Relaxed structures: C18H10Cl2O2S2

A uniaxial stress strained C18H10Cl2O2S2 along [100]. Positive strain is tensile. The atoms and the rest of the lattice relaxed, so that the only stress is the imposed one.

C18H10Cl2O2S2 (P-1), relaxed in HSE06+D3 (VASP):
{"group": "P-1", "cell": {"a": 3.954, "b": 8.844, "c": 11.218, "alpha": 95.53, "beta": 93.77, "gamma": 90.51}, "sites": [["C", "2i", 0.0886, 0.03, 0.0504], ["C", "2i", 0.1698, 0.1953, 0.0728], ["C", "2i", 0.3119, 0.7618, 0.5876], ["C", "2i", 0.355, 0.6288, 0.6431], ["C", "2i", 0.3608, 0.2268, 0.1884], ["C", "2i", 0.409, 0.0945, 0.2461], ["C", "2i", 0.4231, 0.9025, 0.6416], ["C", "2i", 0.4527, 0.5096, 0.1811], ["C", "2i", 0.4839, 0.3679, 0.2427], ["Cl", "2i", 0.116, 0.7515, 0.4454], ["H", "2i", 0.1909, 0.5317, 0.1521], ["H", "2i", 0.2589, 0.5223, 0.5975], ["H", "2i", 0.3793, 0.0046, 0.5975], ["H", "2i", 0.4079, 0.5, 0.9], ["H", "2i", 0.4454, 0.3928, 0.7605], ["O", "2i", 0.076, 0.2847, 0.0011], ["S", "2i", 0.2409, 0.9284, 0.1655]]}

C18H10Cl2O2S2 (P-1), -1.5% uniaxial strain along [100], relaxed in HSE06+D3 (VASP):
{"group": "P-1", "cell": {"a": 3.883, "b": 8.874, "c": 11.299, "alpha": 95.26, "beta": 94.37, "gamma": 90.35}, "sites": [["C", "2i", 0.0888, 0.0301, 0.0506], ["C", "2i", 0.169, 0.1949, 0.0725], ["C", "2i", 0.3145, 0.7612, 0.5866], ["C", "2i", 0.3573, 0.6289, 0.6428], ["C", "2i", 0.3602, 0.2267, 0.1885], ["C", "2i", 0.408, 0.0952, 0.2469], ["C", "2i", 0.4241, 0.9016, 0.6405], ["C", "2i", 0.4511, 0.5084, 0.1807], ["C", "2i", 0.4826, 0.3675, 0.2427], ["Cl", "2i", 0.1193, 0.7503, 0.4441], ["H", "2i", 0.1842, 0.532, 0.1522], ["H", "2i", 0.262, 0.5226, 0.5973], ["H", "2i", 0.3797, 0.0032, 0.596], ["H", "2i", 0.4118, 0.5027, 0.9004], ["H", "2i", 0.4403, 0.3947, 0.7623], ["O", "2i", 0.0753, 0.2837, 0.0002], ["S", "2i", 0.2412, 0.9295, 0.1666]]}

C18H10Cl2O2S2 (P-1), -1.5% uniaxial strain along [100], relaxed in rVV10 (our DFT code):
{"group": "P-1", "cell": {"a": 3.765, "b": 8.766, "c": 11.269, "alpha": 84.89, "beta": 86.71, "gamma": 89.48}, "sites": [["C", "2i", 0.0898, 0.0303, 0.9491], ["C", "2i", 0.1717, 0.1972, 0.9266], ["C", "2i", 0.314, 0.7606, 0.417], ["C", "2i", 0.3559, 0.6254, 0.3602], ["C", "2i", 0.3625, 0.228, 0.8098], ["C", "2i", 0.4102, 0.0937, 0.7503], ["C", "2i", 0.4232, 0.9036, 0.3634], ["C", "2i", 0.459, 0.5138, 0.8199], ["C", "2i", 0.4859, 0.3711, 0.7557], ["Cl", "2i", 0.1192, 0.7506, 0.5627], ["H", "2i", 0.1846, 0.539, 0.8504], ["H", "2i", 0.2605, 0.5174, 0.4054], ["H", "2i", 0.3783, 0.0072, 0.4086], ["H", "2i", 0.3905, 0.4992, 0.099], ["H", "2i", 0.4346, 0.3873, 0.2372], ["O", "2i", 0.077, 0.2892, 0.9998], ["S", "2i", 0.2422, 0.9239, 0.832]]}

C18H10Cl2O2S2 (P-1), -0.75% uniaxial strain along [100], relaxed in HSE06+D3 (VASP):
{"group": "P-1", "cell": {"a": 3.912, "b": 8.857, "c": 11.273, "alpha": 95.42, "beta": 94.17, "gamma": 90.32}, "sites": [["C", "2i", 0.0885, 0.0301, 0.0505], ["C", "2i", 0.1695, 0.1951, 0.0726], ["C", "2i", 0.3138, 0.7613, 0.587], ["C", "2i", 0.3567, 0.6287, 0.643], ["C", "2i", 0.36, 0.2268, 0.1886], ["C", "2i", 0.4081, 0.0948, 0.2466], ["C", "2i", 0.4243, 0.9018, 0.6408], ["C", "2i", 0.4522, 0.5088, 0.1807], ["C", "2i", 0.4829, 0.3678, 0.2427], ["Cl", "2i", 0.1188, 0.7508, 0.4446], ["H", "2i", 0.1873, 0.5324, 0.1524], ["H", "2i", 0.2609, 0.5223, 0.5974], ["H", "2i", 0.3805, 0.0037, 0.5966], ["H", "2i", 0.4111, 0.5023, 0.9007], ["H", "2i", 0.4401, 0.3942, 0.762], ["O", "2i", 0.0759, 0.2842, 0.0005], ["S", "2i", 0.2406, 0.9291, 0.1662]]}

C18H10Cl2O2S2 (P-1), -0.75% uniaxial strain along [100], relaxed in rVV10 (our DFT code):
{"group": "P-1", "cell": {"a": 3.793, "b": 8.752, "c": 11.232, "alpha": 84.83, "beta": 86.94, "gamma": 89.57}, "sites": [["C", "2i", 0.0898, 0.0303, 0.9491], ["C", "2i", 0.172, 0.1974, 0.9265], ["C", "2i", 0.3126, 0.7609, 0.4168], ["C", "2i", 0.3548, 0.6255, 0.36], ["C", "2i", 0.3631, 0.228, 0.8098], ["C", "2i", 0.4114, 0.0934, 0.7505], ["C", "2i", 0.422, 0.904, 0.3631], ["C", "2i", 0.4601, 0.5144, 0.8198], ["C", "2i", 0.4868, 0.3712, 0.7557], ["Cl", "2i", 0.1177, 0.751, 0.5625], ["H", "2i", 0.1877, 0.5393, 0.85], ["H", "2i", 0.2593, 0.5173, 0.4054], ["H", "2i", 0.3774, 0.0079, 0.408], ["H", "2i", 0.3903, 0.4982, 0.0987], ["H", "2i", 0.4349, 0.3866, 0.2376], ["O", "2i", 0.0776, 0.2899, 0.9993], ["S", "2i", 0.2428, 0.9236, 0.8323]]}

C18H10Cl2O2S2 (P-1), -0.75% uniaxial strain along [100], relaxed in r2SCAN+D3(BJ) (our DFT code):
{"group": "P-1", "cell": {"a": 3.797, "b": 8.767, "c": 11.239, "alpha": 84.56, "beta": 87.31, "gamma": 89.94}, "sites": [["C", "2i", 0.0889, 0.0301, 0.9494], ["C", "2i", 0.1709, 0.1968, 0.9266], ["C", "2i", 0.3176, 0.7616, 0.4134], ["C", "2i", 0.3583, 0.627, 0.3579], ["C", "2i", 0.3609, 0.2271, 0.811], ["C", "2i", 0.4077, 0.0935, 0.7529], ["C", "2i", 0.4268, 0.9039, 0.3597], ["C", "2i", 0.4564, 0.5118, 0.8195], ["C", "2i", 0.4839, 0.3696, 0.7567], ["Cl", "2i", 0.1243, 0.7518, 0.557], ["H", "2i", 0.1856, 0.5363, 0.8477], ["H", "2i", 0.2627, 0.5198, 0.4035], ["H", "2i", 0.3837, 0.0069, 0.4039], ["H", "2i", 0.3983, 0.501, 0.0987], ["H", "2i", 0.4362, 0.3903, 0.2373], ["O", "2i", 0.0782, 0.2879, 0.998], ["S", "2i", 0.2398, 0.9255, 0.8342]]}

C18H10Cl2O2S2 (P-1), +0.75% uniaxial strain along [100], relaxed in HSE06+D3 (VASP):
{"group": "P-1", "cell": {"a": 3.971, "b": 8.841, "c": 11.191, "alpha": 95.53, "beta": 93.59, "gamma": 90.61}, "sites": [["C", "2i", 0.0886, 0.03, 0.0504], ["C", "2i", 0.1694, 0.1954, 0.0728], ["C", "2i", 0.3112, 0.762, 0.5878], ["C", "2i", 0.3547, 0.6288, 0.6433], ["C", "2i", 0.3608, 0.2268, 0.1883], ["C", "2i", 0.4094, 0.0944, 0.2459], ["C", "2i", 0.4223, 0.9027, 0.6419], ["C", "2i", 0.4526, 0.5099, 0.1811], ["C", "2i", 0.4839, 0.368, 0.2426], ["Cl", "2i", 0.1149, 0.7518, 0.4458], ["H", "2i", 0.192, 0.5315, 0.1518], ["H", "2i", 0.2586, 0.5222, 0.5977], ["H", "2i", 0.3783, 0.0049, 0.5979], ["H", "2i", 0.4072, 0.4992, 0.9001], ["H", "2i", 0.4474, 0.3925, 0.7602], ["O", "2i", 0.0754, 0.2849, 0.0012], ["S", "2i", 0.2414, 0.9284, 0.1654]]}

C18H10Cl2O2S2 (P-1), +0.75% uniaxial strain along [100], relaxed in rVV10 (our DFT code):
{"group": "P-1", "cell": {"a": 3.851, "b": 8.724, "c": 11.166, "alpha": 95.21, "beta": 92.27, "gamma": 90.33}, "sites": [["C", "2i", 0.0897, 0.0302, 0.0507], ["C", "2i", 0.1709, 0.1982, 0.0743], ["C", "2i", 0.3096, 0.762, 0.5846], ["C", "2i", 0.3531, 0.6255, 0.64], ["C", "2i", 0.3631, 0.2282, 0.1902], ["C", "2i", 0.4127, 0.0926, 0.2482], ["C", "2i", 0.4189, 0.9056, 0.639], ["C", "2i", 0.4561, 0.5168, 0.1824], ["C", "2i", 0.4862, 0.3721, 0.2449], ["Cl", "2i", 0.1132, 0.753, 0.4397], ["H", "2i", 0.1864, 0.5407, 0.155], ["H", "2i", 0.2578, 0.517, 0.5942], ["H", "2i", 0.3733, 0.0103, 0.595], ["H", "2i", 0.3998, 0.4932, 0.901], ["H", "2i", 0.4383, 0.3842, 0.7597], ["O", "2i", 0.0755, 0.2917, 0.0027], ["S", "2i", 0.2435, 0.9223, 0.166]]}

C18H10Cl2O2S2 (P-1), +0.75% uniaxial strain along [100], relaxed in r2SCAN+D3(BJ) (our DFT code):
{"group": "P-1", "cell": {"a": 3.854, "b": 8.736, "c": 11.176, "alpha": 95.63, "beta": 92.12, "gamma": 90.19}, "sites": [["C", "2i", 0.0888, 0.0301, 0.0504], ["C", "2i", 0.1703, 0.1974, 0.0739], ["C", "2i", 0.3156, 0.7625, 0.5874], ["C", "2i", 0.3569, 0.627, 0.6422], ["C", "2i", 0.361, 0.2274, 0.1891], ["C", "2i", 0.4086, 0.0929, 0.2464], ["C", "2i", 0.4252, 0.9051, 0.6415], ["C", "2i", 0.4549, 0.5134, 0.1817], ["C", "2i", 0.4841, 0.3702, 0.2436], ["Cl", "2i", 0.1218, 0.753, 0.4441], ["H", "2i", 0.1866, 0.5388, 0.1571], ["H", "2i", 0.2612, 0.5195, 0.5964], ["H", "2i", 0.3819, 0.0087, 0.5978], ["H", "2i", 0.4087, 0.4993, 0.9025], ["H", "2i", 0.4333, 0.3889, 0.7619], ["O", "2i", 0.0766, 0.2894, 0.0034], ["S", "2i", 0.2407, 0.9244, 0.1646]]}

C18H10Cl2O2S2 (P-1), +1.5% uniaxial strain along [100], relaxed in HSE06+D3 (VASP):
{"group": "P-1", "cell": {"a": 4.001, "b": 8.842, "c": 11.14, "alpha": 95.51, "beta": 93.25, "gamma": 90.9}, "sites": [["C", "2i", 0.0887, 0.03, 0.0503], ["C", "2i", 0.1686, 0.1955, 0.0731], ["C", "2i", 0.3095, 0.7624, 0.5883], ["C", "2i", 0.3541, 0.6291, 0.6434], ["C", "2i", 0.3606, 0.2267, 0.1883], ["C", "2i", 0.4104, 0.0941, 0.2455], ["C", "2i", 0.4204, 0.9033, 0.6425], ["C", "2i", 0.4501, 0.5101, 0.1816], ["C", "2i", 0.4833, 0.368, 0.2428], ["Cl", "2i", 0.1125, 0.7525, 0.4463], ["H", "2i", 0.1908, 0.5311, 0.1536], ["H", "2i", 0.2582, 0.5225, 0.5976], ["H", "2i", 0.3757, 0.0056, 0.5988], ["H", "2i", 0.4126, 0.4982, 0.9007], ["H", "2i", 0.4496, 0.3923, 0.7596], ["O", "2i", 0.0735, 0.2852, 0.0019], ["S", "2i", 0.2426, 0.928, 0.1648]]}

C18H10Cl2O2S2 (P-1), +1.5% uniaxial strain along [100], relaxed in rVV10 (our DFT code):
{"group": "P-1", "cell": {"a": 3.88, "b": 8.714, "c": 11.132, "alpha": 95.28, "beta": 91.99, "gamma": 90.45}, "sites": [["C", "2i", 0.0897, 0.0302, 0.0506], ["C", "2i", 0.1709, 0.1984, 0.0744], ["C", "2i", 0.3086, 0.7624, 0.5851], ["C", "2i", 0.3522, 0.6255, 0.6403], ["C", "2i", 0.3634, 0.2283, 0.1901], ["C", "2i", 0.4133, 0.0923, 0.2478], ["C", "2i", 0.4181, 0.9061, 0.6396], ["C", "2i", 0.4565, 0.5173, 0.1826], ["C", "2i", 0.4867, 0.3722, 0.2449], ["Cl", "2i", 0.112, 0.7536, 0.4403], ["H", "2i", 0.1889, 0.5407, 0.1552], ["H", "2i", 0.2568, 0.517, 0.5943], ["H", "2i", 0.3726, 0.011, 0.5958], ["H", "2i", 0.3993, 0.4922, 0.9011], ["H", "2i", 0.44, 0.3836, 0.7591], ["O", "2i", 0.0749, 0.2922, 0.0032], ["S", "2i", 0.2438, 0.9219, 0.1655]]}

C18H10Cl2O2S2 (P-1), +1.5% uniaxial strain along [100], relaxed in r2SCAN+D3(BJ) (our DFT code):
{"group": "P-1", "cell": {"a": 3.883, "b": 8.732, "c": 11.142, "alpha": 95.57, "beta": 91.77, "gamma": 90.64}, "sites": [["C", "2i", 0.089, 0.03, 0.0503], ["C", "2i", 0.1698, 0.1976, 0.0742], ["C", "2i", 0.3134, 0.7631, 0.5883], ["C", "2i", 0.3562, 0.6272, 0.6424], ["C", "2i", 0.3611, 0.2274, 0.189], ["C", "2i", 0.41, 0.0925, 0.2457], ["C", "2i", 0.4228, 0.9059, 0.6426], ["C", "2i", 0.4519, 0.5142, 0.1827], ["C", "2i", 0.4836, 0.3703, 0.2438], ["Cl", "2i", 0.119, 0.7539, 0.4453], ["H", "2i", 0.185, 0.5381, 0.1588], ["H", "2i", 0.2609, 0.5196, 0.5964], ["H", "2i", 0.3789, 0.0097, 0.5993], ["H", "2i", 0.4128, 0.4965, 0.902], ["H", "2i", 0.4385, 0.3879, 0.7604], ["O", "2i", 0.0753, 0.2898, 0.0043], ["S", "2i", 0.2416, 0.9239, 0.1638]]}

C18H10Cl2O2S2 (P-1), +1.5% uniaxial strain along [100], other dimensions held, relaxed in HSE06+D3 (VASP):
{"group": "P-1", "cell": {"a": 4.002, "b": 8.852, "c": 11.236, "alpha": 95.46, "beta": 93.97, "gamma": 90.54}, "sites": [["C", "2i", 0.0884, 0.03, 0.0503], ["C", "2i", 0.1685, 0.1952, 0.0726], ["C", "2i", 0.3117, 0.7623, 0.5889], ["C", "2i", 0.356, 0.6293, 0.6444], ["C", "2i", 0.3596, 0.2265, 0.1878], ["C", "2i", 0.4091, 0.0943, 0.2453], ["C", "2i", 0.4226, 0.9028, 0.6427], ["C", "2i", 0.4487, 0.5094, 0.1806], ["C", "2i", 0.482, 0.3676, 0.2419], ["Cl", "2i", 0.115, 0.752, 0.4473], ["H", "2i", 0.1896, 0.5305, 0.1512], ["H", "2i", 0.2604, 0.5229, 0.5989], ["H", "2i", 0.3786, 0.0049, 0.5987], ["H", "2i", 0.4129, 0.4992, 0.9001], ["H", "2i", 0.4524, 0.3931, 0.7607], ["O", "2i", 0.0743, 0.2845, 0.001], ["S", "2i", 0.2416, 0.9284, 0.1651]]}

C18H10Cl2O2S2 (P-1), +1.5% uniaxial strain along [100], other dimensions held, relaxed in rVV10 (our DFT code):
{"group": "P-1", "cell": {"a": 3.881, "b": 8.745, "c": 11.19, "alpha": 95.07, "beta": 92.57, "gamma": 90.25}, "sites": [["C", "2i", 0.0901, 0.03, 0.0505], ["C", "2i", 0.1727, 0.1974, 0.0736], ["C", "2i", 0.3084, 0.763, 0.5857], ["C", "2i", 0.3494, 0.627, 0.6418], ["C", "2i", 0.3656, 0.2273, 0.1891], ["C", "2i", 0.4137, 0.0921, 0.2477], ["C", "2i", 0.4189, 0.9061, 0.6394], ["C", "2i", 0.4632, 0.5148, 0.1802], ["C", "2i", 0.4905, 0.3705, 0.2432], ["Cl", "2i", 0.1136, 0.7536, 0.4405], ["H", "2i", 0.1966, 0.5387, 0.151], ["H", "2i", 0.2528, 0.519, 0.5964], ["H", "2i", 0.3752, 0.0105, 0.5951], ["H", "2i", 0.3899, 0.4955, 0.9018], ["H", "2i", 0.434, 0.3865, 0.7616], ["O", "2i", 0.0772, 0.2906, 0.0019], ["S", "2i", 0.2437, 0.9223, 0.166]]}

C18H10Cl2O2S2 (P-1), +1.5% uniaxial strain along [100], other dimensions held, relaxed in r2SCAN+D3(BJ) (our DFT code):
{"group": "P-1", "cell": {"a": 3.884, "b": 8.753, "c": 11.202, "alpha": 95.46, "beta": 92.39, "gamma": 90.25}, "sites": [["C", "2i", 0.0889, 0.03, 0.0503], ["C", "2i", 0.1693, 0.197, 0.0736], ["C", "2i", 0.315, 0.7631, 0.5886], ["C", "2i", 0.3571, 0.6278, 0.6435], ["C", "2i", 0.3605, 0.2269, 0.1884], ["C", "2i", 0.4091, 0.0927, 0.2457], ["C", "2i", 0.4245, 0.9054, 0.6424], ["C", "2i", 0.4517, 0.5127, 0.1811], ["C", "2i", 0.483, 0.3694, 0.2427], ["Cl", "2i", 0.1207, 0.7535, 0.4456], ["H", "2i", 0.185, 0.537, 0.1558], ["H", "2i", 0.2618, 0.5206, 0.5979], ["H", "2i", 0.381, 0.0088, 0.5985], ["H", "2i", 0.4119, 0.4987, 0.9025], ["H", "2i", 0.4395, 0.3897, 0.7622], ["O", "2i", 0.0746, 0.2888, 0.0032], ["S", "2i", 0.2418, 0.9245, 0.1643]]}
